Relaxed structures: WAg

In WAg, every Ag atom was replaced by Cu, Ir or Pt. Each began in the structure of WAg, and the atoms and the lattice relaxed within its symmetry.

WAg (Cmmm), unstable to distortion according to a learned potential, relaxed in PBE (VASP):
{"group": "Cmmm", "cell": {"a": 2.995, "b": 4.503, "c": 4.994}, "sites": [["Ag", "2c", 0, 0.5, 0.5], ["W", "2a", 0, 0, 0]]}

WCu (P4/mmm), relaxed in PBE (VASP):
{"group": "P4/mmm", "cell": {"a": 2.645, "c": 4.032}, "sites": [["Cu", "1d", 0.5, 0.5, 0.5], ["W", "1a", 0, 0, 0]]}

WIr (P4/mmm), relaxed in PBE (VASP):
{"group": "P4/mmm", "cell": {"a": 2.776, "c": 3.938}, "sites": [["Ir", "1d", 0.5, 0.5, 0.5], ["W", "1a", 0, 0, 0]]}

WPt (P4/mmm), relaxed in PBE (VASP):
{"group": "P4/mmm", "cell": {"a": 2.745, "c": 4.14}, "sites": [["Pt", "1d", 0.5, 0.5, 0.5], ["W", "1a", 0, 0, 0]]}

WPt (Cmmm), held on the lattice of WAg, relaxed in PBE (VASP):
{"group": "Cmmm", "cell": {"a": 2.995, "b": 4.503, "c": 4.994}, "sites": [["Pt", "2c", 0, 0.5, 0.5], ["W", "2a", 0, 0, 0]]}
